Relaxed structures: GeSi9

A uniaxial stress strained GeSi9 along [010]. Positive strain is tensile. Indices refer to the conventional cell of the ordered crystal (Cm). On the cubic axes of the simpler crystal in which Si and Ge aren't told apart, [010] is of the type <110>. The atoms and the rest of the lattice relaxed, so that the only stress is the imposed one.

GeSi9 (Cm), -2% uniaxial strain along [010], relaxed in PBEsol (VASP):
{"group": "Cm", "cell": {"a": 12.82, "b": 3.786, "c": 9.475, "beta": 119.24}, "sites": [["Ge", "2a", 0.3993, 0, 0.0992], ["Si", "2a", 0.0003, 0, 0.5013], ["Si", "2a", 0.0031, 0, 0.2553], ["Si", "2a", 0.0988, 0.5, 0.8985], ["Si", "2a", 0.1011, 0.5, 0.6516], ["Si", "2a", 0.1975, 0, 0.0501], ["Si", "2a", 0.2001, 0, 0.3], ["Si", "2a", 0.299, 0.5, 0.6972], ["Si", "2a", 0.301, 0.5, 0.4501], ["Si", "2a", 0.3998, 0, 0.8467]]}

GeSi9 (Cm), -1% uniaxial strain along [010], relaxed in PBEsol (VASP):
{"group": "Cm", "cell": {"a": 12.805, "b": 3.825, "c": 9.46, "beta": 119.39}, "sites": [["Ge", "2a", 0.3996, 0, 0.0997], ["Si", "2a", 0.0006, 0, 0.5018], ["Si", "2a", 0.0029, 0, 0.255], ["Si", "2a", 0.099, 0.5, 0.8989], ["Si", "2a", 0.1008, 0.5, 0.6512], ["Si", "2a", 0.1972, 0, 0.0497], ["Si", "2a", 0.2004, 0, 0.3004], ["Si", "2a", 0.2992, 0.5, 0.6976], ["Si", "2a", 0.3007, 0.5, 0.4496], ["Si", "2a", 0.3995, 0, 0.8462]]}

GeSi9 (Cm), +1% uniaxial strain along [010], relaxed in PBEsol (VASP):
{"group": "Cm", "cell": {"a": 12.775, "b": 3.902, "c": 9.429, "beta": 119.7}, "sites": [["Ge", "2a", 0.4003, 0, 0.1006], ["Si", "2a", 0.0011, 0, 0.5027], ["Si", "2a", 0.0024, 0, 0.2543], ["Si", "2a", 0.0996, 0.5, 0.8998], ["Si", "2a", 0.1003, 0.5, 0.6503], ["Si", "2a", 0.1966, 0, 0.0488], ["Si", "2a", 0.201, 0, 0.3012], ["Si", "2a", 0.2998, 0.5, 0.6984], ["Si", "2a", 0.3002, 0.5, 0.4488], ["Si", "2a", 0.3989, 0, 0.8453]]}

GeSi9 (Cm), +2% uniaxial strain along [010], relaxed in PBEsol (VASP):
{"group": "Cm", "cell": {"a": 12.76, "b": 3.941, "c": 9.413, "beta": 119.86}, "sites": [["Ge", "2a", 0.4006, 0, 0.1011], ["Si", "2a", 0.0014, 0, 0.5031], ["Si", "2a", 0.0021, 0, 0.2539], ["Si", "2a", 0.0998, 0.5, 0.9002], ["Si", "2a", 0.1, 0.5, 0.6499], ["Si", "2a", 0.1963, 0, 0.0483], ["Si", "2a", 0.2013, 0, 0.3016], ["Si", "2a", 0.2999, 0.5, 0.4483], ["Si", "2a", 0.3, 0.5, 0.6988], ["Si", "2a", 0.3986, 0, 0.8448]]}

GeSi9 (Cm), +2% uniaxial strain along [010], other dimensions held, relaxed in PBEsol (VASP):
{"group": "Cm", "cell": {"a": 12.791, "b": 3.941, "c": 9.446, "beta": 119.54}, "sites": [["Ge", "2a", 0.4005, 0, 0.101], ["Si", "2a", 0.0013, 0, 0.503], ["Si", "2a", 0.0022, 0, 0.254], ["Si", "2a", 0.0998, 0.5, 0.9001], ["Si", "2a", 0.1, 0.5, 0.65], ["Si", "2a", 0.1963, 0, 0.0484], ["Si", "2a", 0.2012, 0, 0.3015], ["Si", "2a", 0.2999, 0.5, 0.4484], ["Si", "2a", 0.3, 0.5, 0.6987], ["Si", "2a", 0.3987, 0, 0.8449]]}
